Relaxed structures: In3AlP3As

In In3AlP3As, a fraction x of the P atoms was replaced by Sb. Every composition used one cell of 16 atoms with 6 of these sites, and the atoms and the lattice relaxed.

In3AlSbP2As (Ima2), relaxed in r2SCAN (VASP):
{"group": "Ima2", "cell": {"a": 8.472, "b": 8.527, "c": 12.026}, "sites": [["Al", "4b", 0.25, 0.5128, 0.7561], ["As", "4a", 0, 0, 0.8758], ["In", "4b", 0.25, 0.516, 0.2506], ["In", "8c", 0.0103, 0.7442, 0.9958], ["P", "4a", 0, 0, 0.3644], ["P", "4b", 0.25, 0.7368, 0.6299], ["Sb", "4b", 0.25, 0.2416, 0.1315]]}

In3AlSbP2As (Ima2), relaxed in PBEsol (VASP):
{"group": "Ima2", "cell": {"a": 8.446, "b": 8.497, "c": 11.974}, "sites": [["Al", "4b", 0.25, 0.0136, 0.2568], ["As", "4a", 0, 0, 0.8755], ["In", "4b", 0.25, 0.0161, 0.75], ["In", "8c", 0.0103, 0.244, 0.4958], ["P", "4a", 0, 0, 0.365], ["P", "4b", 0.25, 0.2371, 0.1293], ["Sb", "4b", 0.25, 0.7411, 0.6316]]}

In6Al2Sb3P3As2 (Cm), relaxed in PBEsol (VASP):
{"group": "Cm", "cell": {"a": 14.873, "b": 8.546, "c": 8.619, "beta": 125.13}, "sites": [["Al", "2a", 0.0052, 0, 0.0196], ["Al", "2a", 0.0159, 0.5, 0.0174], ["As", "4b", 0.1258, 0.2486, 0.6265], ["In", "2a", 0.0068, 0.5, 0.5099], ["In", "2a", 0.4997, 0.5, 0.4851], ["In", "4b", 0.2378, 0.2519, 0.4798], ["In", "4b", 0.2467, 0.2614, 0.001], ["P", "2a", 0.3801, 0.5, 0.1194], ["P", "4b", 0.1155, 0.2496, 0.1141], ["Sb", "2a", 0.3787, 0, 0.6428], ["Sb", "2a", 0.3809, 0, 0.1224], ["Sb", "2a", 0.3811, 0.5, 0.6408]]}

In6Al2Sb5PAs2 (Imm2), relaxed in PBEsol (VASP):
{"group": "Imm2", "cell": {"a": 8.798, "b": 8.841, "c": 12.488}, "sites": [["Al", "4c", 0.2313, 0.5, 0.7422], ["As", "2a", 0, 0, 0.6251], ["As", "2b", 0, 0.5, 0.1255], ["In", "4c", 0.2496, 0, 0.7431], ["In", "4d", 0, 0.2528, 0.5099], ["In", "4d", 0, 0.2559, 0.0055], ["P", "2b", 0, 0.5, 0.6313], ["Sb", "2a", 0, 0, 0.1362], ["Sb", "8e", 0.2495, 0.2593, 0.8701]]}

In3AlSb3As (Amm2), relaxed in r2SCAN (VASP):
{"group": "Amm2", "cell": {"a": 4.488, "b": 8.982, "c": 12.706}, "sites": [["Al", "2a", 0, 0, 0.9999], ["As", "2b", 0.5, 0, 0.3755], ["In", "2a", 0, 0, 0.492], ["In", "4e", 0.5, 0.2413, 0.2543], ["Sb", "2b", 0.5, 0, 0.8827], ["Sb", "4d", 0, 0.242, 0.1207]]}

In3AlSb3As (Amm2), relaxed in PBEsol (VASP):
{"group": "Amm2", "cell": {"a": 4.468, "b": 8.948, "c": 12.658}, "sites": [["Al", "2a", 0, 0, 0.9999], ["As", "2b", 0.5, 0, 0.3755], ["In", "2a", 0, 0, 0.4919], ["In", "4e", 0.5, 0.2414, 0.2543], ["Sb", "2b", 0.5, 0, 0.8823], ["Sb", "4d", 0, 0.2426, 0.1208]]}
